Computed properties of YInGaAlAs4 (Pm)

YInGaAlAs4 was modelled from ScGa2AlN4 (Pmm2; itself made from GaAlN2 by substitution) by replacing Sc by Y, then replacing 50% of the Ga by In in an ordered pattern, then replacing N by As.

Structure relaxed by r2SCAN in our DFT code. Also run on that structure: the hybrid HSE06 (VASP). Relaxed separately: PBEsol (our DFT code).

Computing times, on virtual CPUs of a shared AMD EPYC server
Method | k-points | One run
r2SCAN (our DFT code) | 7×3×5 | 67 s on 1 CPU
PBEsol (our DFT code) | 7×3×5 | 50 s on 1 CPU
DD-r2SCANH (VASP) | 4×2×3 | not given
HSE06 (VASP) | 4×2×3 | not given
One run is the wall time to compute the 8-atom cell from scratch, at fixed geometry with those k-points, plus any analysis of its bands, orbitals and charges, which differs between methods. One run of DD-r2SCANH (VASP) leaves out the run for its permittivity. Semilocal runs correct the energies, forces and stresses of HSE06 (VASP) for a coarse k-mesh, and a single run's time leaves them out.

The HSE06 k-mesh is coarse, which can put its gap about 0.05 eV off.

Property | Method and value
Band gap (eV) | r2SCAN gives 0.85, HSE06 gives 1.23, PBEsol gives 0.42
Formation energy (eV/atom) | r2SCAN gives −0.612, PBEsol gives −0.403
Volume per atom (Å³) | r2SCAN gives 26.77, PBEsol gives 26.45
Harmonic-mean electron mass (m_e) | r2SCAN gives 0.123, HSE06 gives 0.129, PBEsol gives 0.091
Harmonic-mean hole mass (m_e) | r2SCAN gives 0.79, HSE06 gives 0.76, PBEsol gives 0.75
Highest TO phonon at Γ (cm⁻¹) | r2SCAN gives 349, PBEsol gives 344

In r2SCAN the gap is indirect; the valence edge is mainly As p.

At 0 K, r2SCAN finds no imaginary vibration at the zone centre, though PBEsol finds it unstable against strain.

The crystal is monoclinic, Pm (No. 6), with a = 5.937 Å, b = 4.179 Å, c = 8.630 Å, β = 90.1°. Its sites are As 1a (0.277, 0, 0.987), 1b (0.733, 1/2, 0.228), 1a (0.202, 0, 0.513), 1b (0.772, 1/2, 0.773); Al 1b (0.511, 1/2, 0.991); Y 1b (0.500, 1/2, 0.507); In 1a (0.002, 0, 0.233); Ga 1a (0.002, 0, 0.767). Y has 4 As at 2.74 to 2.80 Å; Al has 4 As at 2.43 to 2.51 Å; In has 4 As at 2.63 to 2.69 Å.